Relaxed structures: Ti2Ga

The amount of Hf in Ti2Ga was varied, by putting it in place of one Ti atom (next to 6 Ga and 6 Ti) in cells of 36, 24 and 12 atoms. In each cell the atoms and the lattice relaxed.

Ti2Ga (Cmcm), relaxed in optB86b-vdW (VASP):
{"group": "Cmcm", "cell": {"a": 3.002, "b": 13.967, "c": 4.557}, "sites": [["Ga", "4c", 0, 0.3954, 0.75], ["Ti", "4c", 0, 0.0685, 0.75], ["Ti", "4c", 0, 0.266, 0.25]]}

Hf substituting for Ti (next to 6 Ga and 6 Ti) in Ti2Ga (Cmcm), 4.17% Hf, relaxed in r2SCAN (our DFT code):
{"group": "Imm2", "cell": {"a": 9.133, "b": 9.143, "c": 13.998}, "sites": [["Ga", "2a", 0, 0, 0.9372], ["Ga", "2b", 0, 0.5, 0.9381], ["Ga", "4c", 0.1665, 0.5, 0.436], ["Ga", "4c", 0.1706, 0, 0.4392], ["Ga", "4d", 0, 0.2494, 0.7289], ["Ga", "8e", 0.171, 0.2533, 0.2293], ["Hf", "2a", 0, 0, 0.2649], ["Ti", "2a", 0, 0, 0.5971], ["Ti", "2b", 0, 0.5, 0.2636], ["Ti", "2b", 0, 0.5, 0.5965], ["Ti", "4c", 0.1636, 0.5, 0.7629], ["Ti", "4c", 0.1649, 0, 0.7635], ["Ti", "4c", 0.1655, 0.5, 0.0986], ["Ti", "4c", 0.1705, 0, 0.0954], ["Ti", "4d", 0, 0.2491, 0.0702], ["Ti", "4d", 0, 0.2508, 0.4045], ["Ti", "8e", 0.1661, 0.2501, 0.9032], ["Ti", "8e", 0.1664, 0.2495, 0.5685]]}

Hf substituting for Ti (next to 6 Ga and 6 Ti) in Ti2Ga (Cmcm), 4.17% Hf, relaxed in PBEsol (our DFT code):
{"group": "Imm2", "cell": {"a": 9.019, "b": 9.082, "c": 13.927}, "sites": [["Ga", "2a", 0, 0, 0.9379], ["Ga", "2b", 0, 0.5, 0.9385], ["Ga", "4c", 0.1665, 0.5, 0.4363], ["Ga", "4c", 0.1707, 0, 0.4397], ["Ga", "4d", 0, 0.2494, 0.7285], ["Ga", "8e", 0.1712, 0.2535, 0.2288], ["Hf", "2a", 0, 0, 0.2655], ["Ti", "2a", 0, 0, 0.5982], ["Ti", "2b", 0, 0.5, 0.2646], ["Ti", "2b", 0, 0.5, 0.5977], ["Ti", "4c", 0.1635, 0.5, 0.7641], ["Ti", "4c", 0.1648, 0, 0.7646], ["Ti", "4c", 0.1653, 0.5, 0.0997], ["Ti", "4c", 0.1711, 0, 0.0965], ["Ti", "4d", 0, 0.249, 0.0693], ["Ti", "4d", 0, 0.2508, 0.4032], ["Ti", "8e", 0.166, 0.2501, 0.9022], ["Ti", "8e", 0.1662, 0.2495, 0.5674]]}

Hf substituting for Ti (next to 6 Ga and 6 Ti) in Ti2Ga (Cmcm), 4.17% Hf, relaxed in HSE06 (our DFT code):
{"group": "Imm2", "cell": {"a": 9.053, "b": 9.204, "c": 14.011}, "sites": [["Ga", "2a", 0, 0, 0.2712], ["Ga", "2b", 0, 0.5, 0.272], ["Ga", "4c", 0.1667, 0.5, 0.77], ["Ga", "4c", 0.1705, 0, 0.7735], ["Ga", "4d", 0, 0.2492, 0.0616], ["Ga", "8e", 0.1706, 0.2534, 0.5618], ["Hf", "2a", 0, 0, 0.5987], ["Ti", "2a", 0, 0, 0.9322], ["Ti", "2b", 0, 0.5, 0.5969], ["Ti", "2b", 0, 0.5, 0.931], ["Ti", "4c", 0.1632, 0.5, 0.0958], ["Ti", "4c", 0.1652, 0, 0.0968], ["Ti", "4c", 0.1657, 0.5, 0.4333], ["Ti", "4c", 0.1703, 0, 0.4301], ["Ti", "4d", 0, 0.2496, 0.4018], ["Ti", "4d", 0, 0.2512, 0.7381], ["Ti", "8e", 0.1662, 0.2502, 0.2366], ["Ti", "8e", 0.1667, 0.2497, 0.9006]]}

Hf substituting for Ti (next to 6 Ga and 6 Ti) in Ti2Ga (Cmcm), 6.25% Hf, relaxed in r2SCAN (our DFT code):
24
Lattice="6.1167 0.0022 -4.5685 -6.1167 -0.0022 -4.5685 4.5901 7.0052 0" pbc="T T T"
Ga 1.565 1.464 -7.965
Ti 3.059 3.717 -7.994
Ti 4.591 6.004 -7.976
Ti -3.05 0.981 -5.711
Ti 0.003 0.983 -5.711
Ti 3.054 0.985 -5.711
Ti -1.543 3.302 -5.711
Ti 1.551 3.288 -5.711
Ti 4.548 3.347 -5.711
Ga 0.028 5.509 -5.711
Ga 6.13 5.547 -5.711
Ga 3.032 5.564 -5.711
Ga -1.562 1.462 -3.456
Ga 1.565 1.464 -3.456
Ga 4.555 1.464 -3.397
Ti 0.001 3.687 -3.42
Ti 3.059 3.717 -3.427
Ti 6.117 3.689 -3.433
Ti 1.524 6.027 -3.424
Ti 4.591 6.004 -3.445
Ti 7.641 6.029 -3.429
Hf 0.006 0.964 -1.142
Ti 1.567 3.323 -1.142
Ga 3.049 5.538 -1.142

Hf substituting for Ti (next to 6 Ga and 6 Ti) in Ti2Ga (Cmcm), 6.25% Hf, relaxed in PBEsol (our DFT code):
24
Lattice="6.0368 0.0032 -4.5398 -6.0368 -0.0032 -4.5398 4.5313 6.9737 0" pbc="T T T"
Ga 1.545 1.468 -7.914
Ti 3.019 3.721 -7.944
Ti 4.532 5.996 -7.927
Ti -3.008 0.956 -5.675
Ti 0.004 0.961 -5.675
Ti 3.015 0.96 -5.675
Ti -1.52 3.269 -5.675
Ti 1.531 3.254 -5.675
Ti 4.487 3.312 -5.675
Ga 0.03 5.474 -5.675
Ga 2.995 5.53 -5.675
Ga 6.049 5.511 -5.675
Ga -1.541 1.466 -3.435
Ga 1.545 1.468 -3.435
Ga 4.496 1.469 -3.375
Ti 0.002 3.689 -3.398
Ti 3.019 3.721 -3.406
Ti 6.039 3.692 -3.412
Ti 1.504 6.019 -3.402
Ti 4.532 5.996 -3.423
Ti 7.541 6.022 -3.408
Hf 0.007 0.945 -1.135
Ti 1.548 3.287 -1.135
Ga 3.006 5.503 -1.135

Hf substituting for Ti (next to 6 Ga and 6 Ti) in Ti2Ga (Cmcm), 6.25% Hf, relaxed in HSE06 (our DFT code):
24
Lattice="6.0518 0.006 -4.6035 -6.0518 -0.006 -4.6035 4.5458 7.0226 0" pbc="T T T"
Ti 3.03 3.741 -8.055
Ga 1.55 1.478 -8.027
Ti 4.541 6.02 -8.038
Ti -3.003 0.982 -5.754
Ti 0.008 0.986 -5.754
Ti 3.019 0.989 -5.754
Ti -1.523 3.294 -5.754
Ti 1.536 3.283 -5.754
Ti 4.506 3.337 -5.754
Ga 0.032 5.512 -5.754
Ga 3.006 5.567 -5.754
Ga 6.064 5.555 -5.754
Ga -1.541 1.473 -3.481
Ga 1.55 1.478 -3.482
Ti 3.03 3.741 -3.454
Ti 6.053 3.722 -3.457
Ti 1.508 6.042 -3.452
Ti 4.541 6.02 -3.471
Ti 7.559 6.048 -3.454
Ga 4.511 1.479 -3.425
Ti 0.001 3.716 -3.449
Hf 0.01 0.957 -1.151
Ti 1.551 3.315 -1.151
Ga 3.011 5.54 -1.151

Hf substituting for Ti (next to 6 Ga and 6 Ti) in Ti2Ga (Cmcm), 12.5% Hf, relaxed in r2SCAN (our DFT code):
12
Lattice="-3.0813 -0.0026 4.576 -3.0813 -0.0026 -4.576 1.5345 -7.0313 0" pbc="T T T"
Ti -3.087 -1.008 -3.454
Hf -1.539 -6.057 -1.144
Ti -3.185 -3.688 -1.144
Ga -1.543 -1.503 -1.144
Ga -4.628 -1.449 -1.144
Ga -3.083 -5.562 1.145
Ga -0.001 -5.56 1.143
Ti -1.544 -3.327 1.107
Ti -4.625 -3.329 1.181
Ti -3.087 -1.008 1.166
Ti -1.543 -6.049 3.432
Ti -2.986 -3.682 3.432

Hf substituting for Ti (next to 6 Ga and 6 Ti) in Ti2Ga (Cmcm), 12.5% Hf, relaxed in PBEsol (our DFT code):
12
Lattice="-3.0428 -0.0014 4.5486 -3.0428 -0.0014 -4.5486 1.5181 -6.996 0" pbc="T T T"
Ti -3.045 -0.984 -3.43
Hf -1.519 -6.037 -1.137
Ti -3.151 -3.685 -1.137
Ga -1.518 -1.505 -1.137
Ga -4.573 -1.447 -1.137
Ga -3.043 -5.523 1.138
Ga 0 -5.522 1.136
Ti -1.523 -3.291 1.096
Ti -4.566 -3.293 1.178
Ti -3.045 -0.984 1.156
Ti -1.525 -6.039 3.411
Ti -2.94 -3.683 3.411

Hf substituting for Ti (next to 6 Ga and 6 Ti) in Ti2Ga (Cmcm), 12.5% Hf, relaxed in optB86b-vdW (VASP):
12
Lattice="-3.0574 -0.0028 4.5703 -3.0574 -0.0028 -4.5703 1.5221 -7.0252 0" pbc="T T T"
Ti -3.064 -0.992 -3.448
Hf -1.526 -6.061 -1.143
Ti -3.172 -3.702 -1.143
Ga -4.595 -1.451 -1.143
Ga -1.53 -1.513 -1.143
Ga -3.058 -5.55 1.144
Ga -0.001 -5.547 1.141
Ti -1.532 -3.307 1.099
Ti -4.589 -3.309 1.186
Ti -3.064 -0.992 1.163
Ti -1.532 -6.065 3.428
Ti -2.951 -3.698 3.428

Hf substituting for Ti (next to 6 Ga and 6 Ti) in Ti2Ga (Cmcm), 12.5% Hf, relaxed in HSE06 (our DFT code):
12
Lattice="-3.0512 -0.0042 4.6119 -3.0512 -0.0042 -4.6119 1.516 -7.0444 0" pbc="T T T"
Ti -3.062 -1.01 -3.481
Hf -1.524 -6.08 -1.153
Ti -3.145 -3.716 -1.153
Ga -4.589 -1.475 -1.153
Ga -1.527 -1.518 -1.153
Ti -1.531 -3.31 1.133
Ga -3.053 -5.562 1.156
Ga -0.002 -5.557 1.15
Ti -4.582 -3.315 1.173
Ti -3.062 -1.01 1.175
Ti -1.525 -6.056 3.459
Ti -2.967 -3.712 3.459
